Relaxed structures: Ti4RhPd

Biaxial strain was applied to Ti4RhPd in the (001) plane. Positive strain is tensile. The atoms and the rest of the lattice relaxed, so that the only stress is the imposed one.

Ti4RhPd (P4/mmm), relaxed in OFR2 (VASP):
{"group": "P4/mmm", "cell": {"a": 3.048, "c": 9.908}, "sites": [["Pd", "1d", 0.5, 0.5, 0.5], ["Rh", "1a", 0, 0, 0], ["Ti", "2g", 0, 0, 0.3335], ["Ti", "2h", 0.5, 0.5, 0.1592]]}

Ti4RhPd (P4/mmm), relaxed in HSE06 (our DFT code):
{"group": "P4/mmm", "cell": {"a": 3.017, "c": 10.204}, "sites": [["Pd", "1d", 0.5, 0.5, 0.5], ["Rh", "1a", 0, 0, 0], ["Ti", "2g", 0, 0, 0.3303], ["Ti", "2h", 0.5, 0.5, 0.1579]]}

Ti4RhPd (P4/mmm), -1% biaxial strain in the (001) plane, relaxed in r2SCAN (our DFT code):
{"group": "P4/mmm", "cell": {"a": 3.033, "c": 10.097}, "sites": [["Pd", "1d", 0.5, 0.5, 0.5], ["Rh", "1a", 0, 0, 0], ["Ti", "2g", 0, 0, 0.3325], ["Ti", "2h", 0.5, 0.5, 0.1584]]}

Ti4RhPd (P4/mmm), -1% biaxial strain in the (001) plane, relaxed in PBEsol (our DFT code):
{"group": "P4/mmm", "cell": {"a": 3.02, "c": 9.938}, "sites": [["Pd", "1d", 0.5, 0.5, 0.5], ["Rh", "1a", 0, 0, 0], ["Ti", "2g", 0, 0, 0.3325], ["Ti", "2h", 0.5, 0.5, 0.1592]]}

Ti4RhPd (P4/mmm), -1% biaxial strain in the (001) plane, relaxed in OFR2 (VASP):
{"group": "P4/mmm", "cell": {"a": 3.018, "c": 10.051}, "sites": [["Pd", "1d", 0.5, 0.5, 0.5], ["Rh", "1a", 0, 0, 0], ["Ti", "2g", 0, 0, 0.3328], ["Ti", "2h", 0.5, 0.5, 0.1587]]}

Ti4RhPd (P4/mmm), -1% biaxial strain in the (001) plane, relaxed in HSE06 (our DFT code):
{"group": "P4/mmm", "cell": {"a": 2.986, "c": 10.377}, "sites": [["Pd", "1d", 0.5, 0.5, 0.5], ["Rh", "1a", 0, 0, 0], ["Ti", "2g", 0, 0, 0.3296], ["Ti", "2h", 0.5, 0.5, 0.1568]]}

Ti4RhPd (P4/mmm), -1% biaxial strain in the (001) plane, relaxed in AM05 (SIESTA):
{"group": "P4/mmm", "cell": {"a": 3.023, "c": 9.924}, "sites": [["Pd", "1d", 0.5, 0.5, 0.5], ["Rh", "1a", 0, 0, 0], ["Ti", "2g", 0, 0, 0.3331], ["Ti", "2h", 0.5, 0.5, 0.1593]]}

Ti4RhPd (P4/mmm), -2% biaxial strain in the (001) plane, relaxed in r2SCAN (our DFT code):
{"group": "P4/mmm", "cell": {"a": 3.002, "c": 10.276}, "sites": [["Pd", "1d", 0.5, 0.5, 0.5], ["Rh", "1a", 0, 0, 0], ["Ti", "2g", 0, 0, 0.3314], ["Ti", "2h", 0.5, 0.5, 0.1573]]}

Ti4RhPd (P4/mmm), -2% biaxial strain in the (001) plane, relaxed in PBEsol (our DFT code):
{"group": "P4/mmm", "cell": {"a": 2.989, "c": 10.101}, "sites": [["Pd", "1d", 0.5, 0.5, 0.5], ["Rh", "1a", 0, 0, 0], ["Ti", "2g", 0, 0, 0.3317], ["Ti", "2h", 0.5, 0.5, 0.1584]]}

Ti4RhPd (P4/mmm), -2% biaxial strain in the (001) plane, relaxed in OFR2 (VASP):
{"group": "P4/mmm", "cell": {"a": 2.987, "c": 10.228}, "sites": [["Pd", "1d", 0.5, 0.5, 0.5], ["Rh", "1a", 0, 0, 0], ["Ti", "2g", 0, 0, 0.3317], ["Ti", "2h", 0.5, 0.5, 0.1577]]}

Ti4RhPd (P4/mmm), -2% biaxial strain in the (001) plane, relaxed in HSE06 (our DFT code):
{"group": "P4/mmm", "cell": {"a": 2.955, "c": 10.601}, "sites": [["Pd", "1d", 0.5, 0.5, 0.5], ["Rh", "1a", 0, 0, 0], ["Ti", "2g", 0, 0, 0.3275], ["Ti", "2h", 0.5, 0.5, 0.1548]]}

Ti4RhPd (P4/mmm), -2% biaxial strain in the (001) plane, relaxed in AM05 (SIESTA):
{"group": "P4/mmm", "cell": {"a": 2.993, "c": 10.087}, "sites": [["Pd", "1d", 0.5, 0.5, 0.5], ["Rh", "1a", 0, 0, 0], ["Ti", "2g", 0, 0, 0.3323], ["Ti", "2h", 0.5, 0.5, 0.1586]]}

Ti4RhPd (P4/mmm), -3% biaxial strain in the (001) plane, relaxed in r2SCAN (our DFT code):
{"group": "P4/mmm", "cell": {"a": 2.972, "c": 10.479}, "sites": [["Pd", "1d", 0.5, 0.5, 0.5], ["Rh", "1a", 0, 0, 0], ["Ti", "2g", 0, 0, 0.3301], ["Ti", "2h", 0.5, 0.5, 0.156]]}

Ti4RhPd (P4/mmm), -3% biaxial strain in the (001) plane, relaxed in PBEsol (our DFT code):
{"group": "P4/mmm", "cell": {"a": 2.959, "c": 10.301}, "sites": [["Pd", "1d", 0.5, 0.5, 0.5], ["Rh", "1a", 0, 0, 0], ["Ti", "2g", 0, 0, 0.3305], ["Ti", "2h", 0.5, 0.5, 0.1571]]}

Ti4RhPd (P4/mmm), -3% biaxial strain in the (001) plane, relaxed in OFR2 (VASP):
{"group": "P4/mmm", "cell": {"a": 2.957, "c": 10.433}, "sites": [["Pd", "1d", 0.5, 0.5, 0.5], ["Rh", "1a", 0, 0, 0], ["Ti", "2g", 0, 0, 0.3305], ["Ti", "2h", 0.5, 0.5, 0.1564]]}

Ti4RhPd (P4/mmm), -3% biaxial strain in the (001) plane, relaxed in HSE06 (our DFT code):
{"group": "P4/mmm", "cell": {"a": 2.925, "c": 10.729}, "sites": [["Pd", "1d", 0.5, 0.5, 0.5], ["Rh", "1a", 0, 0, 0], ["Ti", "2g", 0, 0, 0.3272], ["Ti", "2h", 0.5, 0.5, 0.1544]]}

Ti4RhPd (P4/mmm), -3% biaxial strain in the (001) plane, relaxed in AM05 (SIESTA):
{"group": "P4/mmm", "cell": {"a": 2.962, "c": 10.279}, "sites": [["Pd", "1d", 0.5, 0.5, 0.5], ["Rh", "1a", 0, 0, 0], ["Ti", "2g", 0, 0, 0.3312], ["Ti", "2h", 0.5, 0.5, 0.1575]]}

Ti4RhPd (P4/mmm), -3% biaxial strain in the (001) plane, other dimensions held, relaxed in r2SCAN (our DFT code):
{"group": "P4/mmm", "cell": {"a": 2.972, "c": 9.952}, "sites": [["Pd", "1d", 0.5, 0.5, 0.5], ["Rh", "1a", 0, 0, 0], ["Ti", "2g", 0, 0, 0.3319], ["Ti", "2h", 0.5, 0.5, 0.1593]]}

Ti4RhPd (P4/mmm), -3% biaxial strain in the (001) plane, other dimensions held, relaxed in PBEsol (our DFT code):
{"group": "P4/mmm", "cell": {"a": 2.959, "c": 9.8}, "sites": [["Pd", "1d", 0.5, 0.5, 0.5], ["Rh", "1a", 0, 0, 0], ["Ti", "2g", 0, 0, 0.3319], ["Ti", "2h", 0.5, 0.5, 0.1601]]}

Ti4RhPd (P4/mmm), -3% biaxial strain in the (001) plane, other dimensions held, relaxed in OFR2 (VASP):
{"group": "P4/mmm", "cell": {"a": 2.957, "c": 9.908}, "sites": [["Pd", "1d", 0.5, 0.5, 0.5], ["Rh", "1a", 0, 0, 0], ["Ti", "2g", 0, 0, 0.3322], ["Ti", "2h", 0.5, 0.5, 0.1596]]}

Ti4RhPd (P4/mmm), -3% biaxial strain in the (001) plane, other dimensions held, relaxed in HSE06 (our DFT code):
{"group": "P4/mmm", "cell": {"a": 2.925, "c": 10.215}, "sites": [["Pd", "1d", 0.5, 0.5, 0.5], ["Rh", "1a", 0, 0, 0], ["Ti", "2g", 0, 0, 0.3297], ["Ti", "2h", 0.5, 0.5, 0.1578]]}

Ti4RhPd (P4/mmm), -3% biaxial strain in the (001) plane, other dimensions held, relaxed in AM05 (SIESTA):
{"group": "P4/mmm", "cell": {"a": 2.962, "c": 9.803}, "sites": [["Pd", "1d", 0.5, 0.5, 0.5], ["Rh", "1a", 0, 0, 0], ["Ti", "2g", 0, 0, 0.3323], ["Ti", "2h", 0.5, 0.5, 0.1602]]}
